Relaxed structures: Sr4SSe3

In Sr4SSe3, every Sr atom was replaced by Ca, Ba or Pb. Each began in the structure of Sr4SSe3, and the atoms and the lattice relaxed within its symmetry.

Ca4SSe3 (P4/mmm), relaxed in LDA (GPAW):
{"group": "P4/mmm", "cell": {"a": 4.066, "c": 11.487}, "sites": [["Ca", "1a", 0, 0, 0], ["Ca", "1b", 0, 0, 0.5], ["Ca", "2h", 0.5, 0.5, 0.2556], ["S", "1d", 0.5, 0.5, 0.5], ["Se", "1c", 0.5, 0.5, 0], ["Se", "2g", 0, 0, 0.2516]]}

Pb4SSe3 (P4/mmm), relaxed in r2SCAN (VASP):
{"group": "P4/mmm", "cell": {"a": 4.33, "c": 12.289}, "sites": [["Pb", "1a", 0, 0, 0], ["Pb", "1b", 0, 0, 0.5], ["Pb", "2h", 0.5, 0.5, 0.2552], ["S", "1d", 0.5, 0.5, 0.5], ["Se", "1c", 0.5, 0.5, 0], ["Se", "2g", 0, 0, 0.2514]]}

Pb4SSe3 (P4/mmm), relaxed in LDA (GPAW):
{"group": "P4/mmm", "cell": {"a": 4.226, "c": 12.01}, "sites": [["Pb", "1a", 0, 0, 0], ["Pb", "1b", 0, 0, 0.5], ["Pb", "2h", 0.5, 0.5, 0.255], ["S", "1d", 0.5, 0.5, 0.5], ["Se", "1c", 0.5, 0.5, 0], ["Se", "2g", 0, 0, 0.2512]]}

Ca4SSe3 (P4/mmm), held on the lattice of Sr4SSe3, relaxed in r2SCAN (VASP):
{"group": "P4/mmm", "cell": {"a": 4.403, "c": 12.442}, "sites": [["Ca", "1a", 0, 0, 0], ["Ca", "1b", 0, 0, 0.5], ["Ca", "2h", 0.5, 0.5, 0.2583], ["S", "1d", 0.5, 0.5, 0.5], ["Se", "1c", 0.5, 0.5, 0], ["Se", "2g", 0, 0, 0.2543]]}

Ca4SSe3 (P4/mmm), held on the lattice of Sr4SSe3, relaxed in PBEsol (VASP):
{"group": "P4/mmm", "cell": {"a": 4.351, "c": 12.296}, "sites": [["Ca", "1a", 0, 0, 0], ["Ca", "1b", 0, 0, 0.5], ["Ca", "2h", 0.5, 0.5, 0.2584], ["S", "1d", 0.5, 0.5, 0.5], ["Se", "1c", 0.5, 0.5, 0], ["Se", "2g", 0, 0, 0.254]]}

Ca4SSe3 (P4/mmm), held on the lattice of Sr4SSe3, relaxed in LDA (GPAW):
{"group": "P4/mmm", "cell": {"a": 4.301, "c": 12.154}, "sites": [["Ca", "1a", 0, 0, 0], ["Ca", "1b", 0, 0, 0.5], ["Ca", "2h", 0.5, 0.5, 0.258], ["S", "1d", 0.5, 0.5, 0.5], ["Se", "1c", 0.5, 0.5, 0], ["Se", "2g", 0, 0, 0.2537]]}
